Relaxed structures: Hf4InC3

In Hf4InC3, every In atom was replaced by Al, Si or Sn. Each began in the structure of Hf4InC3, and the atoms and the lattice relaxed within its symmetry.

Hf4InC3 (P63/mmc), relaxed in PBEsol (GPAW):
{"group": "P6_3/mmc", "cell": {"a": 3.294, "c": 25.219}, "sites": [["C", "2a", 0, 0, 0], ["C", "4f", "1/3", "2/3", 0.6075], ["Hf", "4e", 0, 0, 0.1524], ["Hf", "4f", "1/3", "2/3", 0.0507], ["In", "2c", "1/3", "2/3", 0.25]]}

Hf4InC3 (P63/mmc), relaxed in TPSS (VASP):
{"group": "P6_3/mmc", "cell": {"a": 3.308, "c": 25.377}, "sites": [["C", "2a", 0, 0, 0], ["C", "4f", "1/3", "2/3", 0.6074], ["Hf", "4e", 0, 0, 0.1521], ["Hf", "4f", "1/3", "2/3", 0.0505], ["In", "2c", "1/3", "2/3", 0.25]]}

Hf4AlC3 (P63/mmc), relaxed in r2SCAN (VASP):
{"group": "P6_3/mmc", "cell": {"a": 3.281, "c": 24.894}, "sites": [["Al", "2c", "1/3", "2/3", 0.25], ["C", "2a", 0, 0, 0], ["C", "4f", "1/3", "2/3", 0.6096], ["Hf", "4e", 0, 0, 0.1563], ["Hf", "4f", "1/3", "2/3", 0.0519]]}

Hf4AlC3 (P63/mmc), relaxed in PBEsol (GPAW):
{"group": "P6_3/mmc", "cell": {"a": 3.273, "c": 24.831}, "sites": [["Al", "2c", "1/3", "2/3", 0.25], ["C", "2a", 0, 0, 0], ["C", "4f", "1/3", "2/3", 0.6093], ["Hf", "4e", 0, 0, 0.1561], ["Hf", "4f", "1/3", "2/3", 0.0519]]}

Hf4SiC3 (P63/mmc), relaxed in PBEsol (GPAW):
{"group": "P6_3/mmc", "cell": {"a": 3.278, "c": 23.774}, "sites": [["C", "2a", 0, 0, 0], ["C", "4f", "1/3", "2/3", 0.6136], ["Hf", "4e", 0, 0, 0.1635], ["Hf", "4f", "1/3", "2/3", 0.0545], ["Si", "2c", "1/3", "2/3", 0.25]]}

Hf4SnC3 (P63/mmc), relaxed in PBEsol (GPAW):
{"group": "P6_3/mmc", "cell": {"a": 3.301, "c": 24.871}, "sites": [["C", "2a", 0, 0, 0], ["C", "4f", "1/3", "2/3", 0.6084], ["Hf", "4e", 0, 0, 0.1544], ["Hf", "4f", "1/3", "2/3", 0.0514], ["Sn", "2c", "1/3", "2/3", 0.25]]}

Hf4SnC3 (P63/mmc), relaxed in TPSS (VASP):
{"group": "P6_3/mmc", "cell": {"a": 3.316, "c": 25.027}, "sites": [["C", "2a", 0, 0, 0], ["C", "4f", "1/3", "2/3", 0.6082], ["Hf", "4e", 0, 0, 0.1541], ["Hf", "4f", "1/3", "2/3", 0.0513], ["Sn", "2c", "1/3", "2/3", 0.25]]}

Hf4AlC3 (P63/mmc), held on the lattice of Hf4InC3, relaxed in r2SCAN (VASP):
{"group": "P6_3/mmc", "cell": {"a": 3.305, "c": 25.365}, "sites": [["Al", "2c", "1/3", "2/3", 0.25], ["C", "2a", 0, 0, 0], ["C", "4f", "1/3", "2/3", 0.6088], ["Hf", "4e", 0, 0, 0.1547], ["Hf", "4f", "1/3", "2/3", 0.0513]]}

Hf4AlC3 (P63/mmc), held on the lattice of Hf4InC3, relaxed in PBEsol (GPAW):
{"group": "P6_3/mmc", "cell": {"a": 3.294, "c": 25.22}, "sites": [["Al", "2c", "1/3", "2/3", 0.25], ["C", "2a", 0, 0, 0], ["C", "4f", "1/3", "2/3", 0.6086], ["Hf", "4e", 0, 0, 0.1547], ["Hf", "4f", "1/3", "2/3", 0.0514]]}
